Computed properties of HfTaSi8C10 (Cm)

HfTaSi8C10 was modelled from TiSi4C5 (Imm2; itself made from SiC by substitution) by replacing 50% of the Ti by Hf in an ordered pattern, then replacing Ti by Ta.

How was it computed?
Structure relaxed by PBE in the program VASP. Relaxed separately: the machine-learned potential PET-OMat-S.

Computing times, on virtual CPUs of a shared server
Method | k-points | One run
PBE (VASP) | 6×6×6 | 2.7 min on 6 CPUs
LAK (VASP) | 6×6×6 | 2.7 min on 16 CPUs
PET-OMat-S | n/a | under 1 s on 1 CPU
One run is the wall time to compute the 20-atom cell from scratch, at fixed geometry with those k-points, plus any analysis of its bands, orbitals and charges, which differs between methods.

The density of states is a broadened average over interpolated bands, and can be 20% or more from the value at the Fermi level itself. The formation energy's elemental references include diamond-cubic C.

Where are the atoms?
data_HfTaSi8C10
_symmetry_space_group_name_H-M 'Cm'
_symmetry_Int_Tables_number 8
_cell_length_a 5.453
_cell_length_b 16.169
_cell_length_c 5.452
_cell_angle_alpha 90
_cell_angle_beta 109.26
_cell_angle_gamma 90
loop_
_atom_site_label
_atom_site_fract_x
_atom_site_fract_y
_atom_site_fract_z
C1 0.4979 0.2994 0.5046
C2 0.4948 0.1995 0.0025
C3 0.4914 0.3851 0.008
C4 0.4959 0.1107 0.5046
C5 0.5364 0 0.9816
C6 0.0186 0 0.4637
Si1 0.1228 0.2046 0.8771
Si2 0.1249 0.2962 0.375
Si3 0.1247 0.1056 0.3711
Si4 0.1285 0.3947 0.8758
Hf1 0.1149 0 0.8855
Ta1 0.6182 0 0.3818

What does the calculation predict?
Property | PBE | PET-OMat-S
Formation energy (eV/atom) | −0.102 | −0.114
Volume per atom (Å³) | 11.34 | 11.36
Bulk modulus (GPa) | n/a | 193
Density of states within 0.4 eV of E_F (states/eV per atom) | 0.15 | n/a

It has no band gap in PBE, and the states at the Fermi level are mainly Ta d and Hf d.

What is known of its stability?
At 0 K, PET-OMat-S finds no imaginary vibration in a supercell of 80 atoms.